Relaxed structures: WMoCSi

In WMoCSi, every Si atom was replaced by Al, V or Ge. Each began in the structure of WMoCSi, and the atoms and the lattice relaxed within its symmetry.

WMoCAl (P3m1), relaxed in LDA (GPAW):
{"group": "P3m1", "cell": {"a": 2.871, "c": 7.09}, "sites": [["Al", "1b", "1/3", "2/3", 0.7478], ["C", "1b", "1/3", "2/3", 0.2511], ["Mo", "1a", 0, 0, 0.4432], ["W", "1a", 0, 0, 0.0579]]}

WMoCAl (P3m1), relaxed in r2SCAN (our DFT code):
{"group": "P3m1", "cell": {"a": 2.9, "c": 7.179}, "sites": [["Al", "1b", "1/3", "2/3", 0.7482], ["C", "1b", "1/3", "2/3", 0.2506], ["Mo", "1a", 0, 0, 0.4434], ["W", "1a", 0, 0, 0.0579]]}

WMoCAl (P3m1), relaxed in PBE (CP2K):
{"group": "P3m1", "cell": {"a": 2.912, "c": 7.214}, "sites": [["Al", "1b", "1/3", "2/3", 0.7486], ["C", "1b", "1/3", "2/3", 0.2498], ["Mo", "1a", 0, 0, 0.4433], ["W", "1a", 0, 0, 0.0583]]}

WMoCV (P3m1), unstable to distortion according to a learned potential, relaxed in LDA (GPAW):
{"group": "P3m1", "cell": {"a": 2.784, "c": 7.443}, "sites": [["C", "1b", "1/3", "2/3", 0.2506], ["Mo", "1a", 0, 0, 0.4396], ["V", "1b", "1/3", "2/3", 0.7496], ["W", "1a", 0, 0, 0.0602]]}

WMoCV (P3m1), unstable to distortion according to a learned potential, relaxed in r2SCAN (our DFT code):
{"group": "P3m1", "cell": {"a": 2.821, "c": 7.546}, "sites": [["C", "1b", "1/3", "2/3", 0.2501], ["Mo", "1a", 0, 0, 0.4385], ["V", "1b", "1/3", "2/3", 0.7499], ["W", "1a", 0, 0, 0.0615]]}

WMoCV (P3m1), unstable to distortion according to a learned potential, relaxed in PBE (CP2K):
{"group": "P3m1", "cell": {"a": 2.833, "c": 7.577}, "sites": [["C", "1b", "1/3", "2/3", 0.2492], ["Mo", "1a", 0, 0, 0.4386], ["V", "1b", "1/3", "2/3", 0.7504], ["W", "1a", 0, 0, 0.0618]]}

WMoCGe (P3m1), relaxed in LDA (GPAW):
{"group": "P3m1", "cell": {"a": 2.967, "c": 6.557}, "sites": [["C", "1b", "1/3", "2/3", 0.2498], ["Ge", "1b", "1/3", "2/3", 0.7471], ["Mo", "1a", 0, 0, 0.4592], ["W", "1a", 0, 0, 0.0439]]}

WMoCGe (P3m1), relaxed in r2SCAN (our DFT code):
{"group": "P3m1", "cell": {"a": 3.008, "c": 6.608}, "sites": [["C", "1b", "1/3", "2/3", 0.249], ["Ge", "1b", "1/3", "2/3", 0.7474], ["Mo", "1a", 0, 0, 0.4605], ["W", "1a", 0, 0, 0.0431]]}

WMoCGe (P3m1), relaxed in PBE (CP2K):
{"group": "P3m1", "cell": {"a": 3.016, "c": 6.691}, "sites": [["C", "1b", "1/3", "2/3", 0.2482], ["Ge", "1b", "1/3", "2/3", 0.748], ["Mo", "1a", 0, 0, 0.4584], ["W", "1a", 0, 0, 0.0454]]}

WMoCAl (P3m1), held on the lattice of WMoCSi, relaxed in PBEsol (our DFT code):
{"group": "P3m1", "cell": {"a": 2.961, "c": 6.504}, "sites": [["Al", "1b", "1/3", "2/3", 0.7472], ["C", "1b", "1/3", "2/3", 0.2513], ["Mo", "1a", 0, 0, 0.4515], ["W", "1a", 0, 0, 0.0499]]}

WMoCAl (P3m1), held on the lattice of WMoCSi, relaxed in LDA (GPAW):
{"group": "P3m1", "cell": {"a": 2.943, "c": 6.465}, "sites": [["Al", "1b", "1/3", "2/3", 0.7473], ["C", "1b", "1/3", "2/3", 0.2512], ["Mo", "1a", 0, 0, 0.4514], ["W", "1a", 0, 0, 0.0501]]}

WMoCAl (P3m1), held on the lattice of WMoCSi, relaxed in r2SCAN (our DFT code):
{"group": "P3m1", "cell": {"a": 2.982, "c": 6.5}, "sites": [["Al", "1b", "1/3", "2/3", 0.7474], ["C", "1b", "1/3", "2/3", 0.2509], ["Mo", "1a", 0, 0, 0.4523], ["W", "1a", 0, 0, 0.0494]]}

WMoCAl (P3m1), held on the lattice of WMoCSi, relaxed in PBE (CP2K):
{"group": "P3m1", "cell": {"a": 2.991, "c": 6.537}, "sites": [["Al", "1b", "1/3", "2/3", 0.7478], ["C", "1b", "1/3", "2/3", 0.2501], ["Mo", "1a", 0, 0, 0.4522], ["W", "1a", 0, 0, 0.0499]]}
